Relaxed structures from a DFT study of Sc on Sn's site in SnO2 (P42/mnm)

They can include metastable forms and reference structures, such as a clean host or a free molecule. Learned potentials proposed many of the starting structures, and made any amorphous part.

A periodic cell (O48ScSn23, charge -1), relaxed in DD-RSH-CAM:
72
Lattice="9.5187 0 0 0 9.5187 0 0 0 9.6027" pbc="T T T"
O 3.845 0.919 1.601
O 8.582 0.936 1.645
Sn 2.378 2.377 1.588
Sn 7.155 2.365 1.607
O 0.92 3.845 1.602
O 5.685 3.835 1.602
O 3.835 5.684 1.602
O 8.6 5.674 1.601
Sn 7.143 7.142 1.588
Sn 2.366 7.154 1.607
O 0.938 8.583 1.645
O 5.676 8.6 1.601
Sn 0.001 0 3.186
Sn 4.76 0 3.199
O 1.469 1.469 3.203
O 6.201 1.471 3.211
O 3.301 3.299 3.198
O 8.05 3.317 3.211
Sn 0.001 4.76 3.199
Sn 4.76 4.759 3.193
O 1.471 6.201 3.211
O 6.22 6.22 3.198
O 3.319 8.048 3.211
O 8.052 8.05 3.203
O 3.838 0.916 4.8
O 8.6 0.919 4.8
Sn 2.38 2.38 4.8
Sn 7.142 2.377 4.8
O 0.918 3.838 4.8
O 5.677 3.844 4.8
O 3.844 5.675 4.8
O 8.603 5.681 4.8
Sn 2.378 7.142 4.8
Sn 7.141 7.139 4.8
O 0.92 8.6 4.8
O 5.683 8.603 4.8
Sn 0.001 0 6.414
Sn 4.76 0 6.4
O 1.469 1.469 6.397
O 6.201 1.471 6.389
O 3.301 3.299 6.402
O 8.05 3.317 6.389
Sn 0.001 4.759 6.4
Sn 4.76 4.759 6.406
O 1.471 6.201 6.389
O 6.22 6.22 6.402
O 3.32 8.048 6.389
O 8.052 8.05 6.397
O 3.845 0.918 7.998
O 8.582 0.936 7.954
Sn 2.377 2.377 8.012
Sn 7.154 2.365 7.992
O 0.92 3.845 7.998
O 5.685 3.835 7.998
O 3.835 5.684 7.997
O 8.6 5.673 7.998
Sn 7.143 7.142 8.012
Sn 2.366 7.154 7.992
O 0.938 8.583 7.955
O 5.676 8.6 7.998
Sc 0.001 0 9.601
Sn 4.76 0 9.601
O 1.492 1.493 9.601
O 6.214 1.465 9.601
O 3.318 3.316 9.601
O 8.055 3.304 9.601
Sn 0.001 4.759 9.601
Sn 4.76 4.759 9.601
O 1.465 6.214 9.601
O 6.203 6.203 9.601
O 8.028 8.026 9.601
O 3.307 8.053 9.601

A periodic cell (O48ScSn23, net moment 1 μB), relaxed in DD-RSH-CAM:
72
Lattice="9.5187 0 0 0 9.5187 0 0 0 9.6027" pbc="T T T"
O 1.482 1.467 0.011
O 1.461 6.224 0.018
O 8.049 8.03 0.01
O 3.294 8.051 0.018
O 3.838 0.914 1.599
O 8.585 0.927 1.647
Sn 2.38 2.381 1.583
Sn 7.146 2.369 1.605
O 0.925 3.847 1.6
O 5.695 3.823 1.6
O 3.889 5.622 1.599
O 8.598 5.673 1.598
Sn 2.487 7.029 1.594
Sn 7.133 7.134 1.584
O 0.953 8.565 1.647
O 5.671 8.593 1.6
Sn 4.758 0.003 3.196
O 1.456 1.437 3.186
O 6.209 1.467 3.212
O 3.3 3.286 3.194
O 8.05 3.303 3.212
Sn 4.786 4.729 3.208
Sn 9.511 4.757 3.196
O 1.462 6.221 3.174
O 6.226 6.217 3.195
O 3.297 8.049 3.175
O 8.08 8.056 3.187
Sn 9.426 0.089 3.263
O 3.828 0.905 4.793
Sn 2.381 2.374 4.798
Sn 7.113 2.402 4.812
O 0.919 3.835 4.79
O 5.666 3.85 4.813
O 3.829 5.682 4.777
O 8.607 5.685 4.792
Sn 7.14 7.133 4.799
Sn 2.363 7.152 4.787
O 0.898 8.619 4.777
O 5.683 8.599 4.79
O 8.565 0.947 4.852
O 1.462 1.465 6.394
O 6.181 1.479 6.391
O 3.293 3.301 6.401
O 8.037 3.332 6.391
Sn 0.001 4.758 6.396
Sn 4.731 4.784 6.401
O 1.462 6.215 6.383
O 6.211 6.224 6.4
O 3.302 8.051 6.383
O 8.053 8.051 6.393
Sn 0.009 9.506 6.414
Sn 4.757 9.512 6.396
O 8.559 0.954 7.92
O 3.836 0.907 7.998
Sn 2.376 2.369 8.01
Sn 7.129 2.386 7.983
O 0.921 3.842 8
O 5.676 3.841 7.978
O 3.823 5.689 8.009
O 8.606 5.676 7.999
Sn 7.145 7.138 8.008
Sn 2.352 7.163 7.993
O 0.922 8.596 7.969
O 5.675 8.596 8
Sc 9.424 0.09 9.514
Sn 4.76 0.002 9.599
O 6.223 1.458 9.597
O 3.319 3.306 9.596
O 8.059 3.289 9.597
Sn 4.787 4.729 9.581
Sn 9.512 4.754 9.599
O 6.207 6.199 9.596
